Relaxed structures: TaMoN2

The amount of C in TaMoN2 was varied, by putting it in place of one N atom (site 4 of 4) in cells of 32 and 8 atoms. In each cell the atoms and the lattice relaxed.

C substituting for N (site 4 of 4) in TaMoN2 (P3m1), 6.25% C, relaxed in PBE (VASP):
{"group": "P3m1", "cell": {"a": 5.814, "c": 11.549}, "sites": [["C", "1a", 0, 0, 0.8785], ["Mo", "1b", "1/3", "2/3", 0.0011], ["Mo", "1b", "1/3", "2/3", 0.2457], ["Mo", "3d", 0.3226, 0.1613, 0.0004], ["Mo", "3d", 0.3334, 0.1667, 0.2464], ["N", "1a", 0, 0, 0.6276], ["N", "1c", "2/3", "1/3", 0.132], ["N", "1c", "2/3", "1/3", 0.3676], ["N", "3d", 0.0013, 0.5007, 0.6279], ["N", "3d", 0.1666, 0.3333, 0.1293], ["N", "3d", 0.1668, 0.3336, 0.3668], ["N", "3d", 0.5004, 0.0007, 0.8776], ["Ta", "1b", "1/3", "2/3", 0.4975], ["Ta", "1b", "1/3", "2/3", 0.7529], ["Ta", "3d", 0.3337, 0.1668, 0.7529], ["Ta", "3d", 0.3339, 0.1669, 0.4978]]}

C substituting for N (site 4 of 4) in TaMoN2 (P3m1), 25% C, relaxed in PBE (VASP):
8
Lattice="1.4599 -2.5286 0 -2.9197 0 0 0 0 -11.5615" pbc="T T T"
Mo 0 0 -11.556
C -1.46 -0.843 -10.187
Ta 0 0 -8.695
N -1.46 -0.843 -7.215
Ta 0 0 -5.744
N 0 -1.686 -4.25
Mo 0 0 -2.853
N 0 -1.686 -1.527
